Relaxed structures: Mg2ZnO3

Films of Mg2ZnO3 with (10-10) faces were cut to different thicknesses. Each has the bulk's composition, and bare surfaces. Indices refer to the conventional cell of the ordered crystal (P-3m1). On the cubic axes of the simpler crystal in which Mg and Zn aren't told apart, (10-10) is of the type {211}. The in-plane lattice was held at the bulk's, and all atoms relaxed.

The (10-10) surface of Mg2ZnO3 (P-3m1), 5.2 Å film, relaxed in PBEsol (Quantum ESPRESSO):
12
Lattice="2.996 0 0 0 7.3063 0 0 0 17.3253" pbc="T T F"
O 0 3.831 6.45
O 1.498 7.236 6.803
Mg 0 1.164 6.935
Mg 0 5.775 7.231
Zn 1.498 3.421 7.536
O 0 2.131 8.663
O 1.498 5.175 8.662
Zn 0 3.886 9.79
Mg 1.498 1.531 10.094
Mg 1.498 6.143 10.391
O 0 0.07 10.522
O 1.498 3.476 10.876

The (10-10) surface of Mg2ZnO3 (P-3m1), 7.8 Å film, relaxed in PBEsol (Quantum ESPRESSO):
18
Lattice="2.996 0 0 0 7.3063 0 0 0 19.9204" pbc="T T F"
O 0 4.543 6.519
Mg 0 1.058 6.806
O 1.498 -0.001 7.298
Zn 1.498 3.688 7.257
Mg 0 5.905 8.007
O 0 2.318 8.244
O 1.498 4.886 9.093
Mg 1.498 1.193 9.219
O 0 0 9.96
Zn 0 3.653 9.96
Mg 1.498 6.113 10.702
O 1.498 2.42 10.827
O 0 4.988 11.677
Mg 0 1.402 11.914
O 1.498 0.001 12.623
Zn 1.498 3.618 12.663
Mg 0 6.248 13.114
O 0 2.763 13.402

The (10-10) surface of Mg2ZnO3 (P-3m1), 10.4 Å film, relaxed in PBEsol (Quantum ESPRESSO):
24
Lattice="2.996 0 0 0 7.3063 0 0 0 22.5156" pbc="T T F"
O 0 4.57 6.53
Mg 0 1.049 6.79
Zn 1.498 3.707 7.25
O 1.498 0.004 7.304
Mg 0 5.913 8.046
O 0 2.314 8.226
O 1.498 4.896 9.107
Mg 1.498 1.181 9.183
Zn 0 3.655 9.94
O 0 7.292 9.953
O 1.498 2.409 10.821
Mg 1.498 6.083 10.782
Mg 0 1.223 11.734
O 0 4.897 11.695
O 1.498 0.015 12.562
Zn 1.498 3.651 12.576
Mg 0 6.125 13.332
O 0 2.411 13.409
O 1.498 4.992 14.289
Mg 1.498 1.394 14.47
O 0 7.302 15.212
Zn 0 3.599 15.266
Mg 1.498 6.257 15.725
O 1.498 2.736 15.986
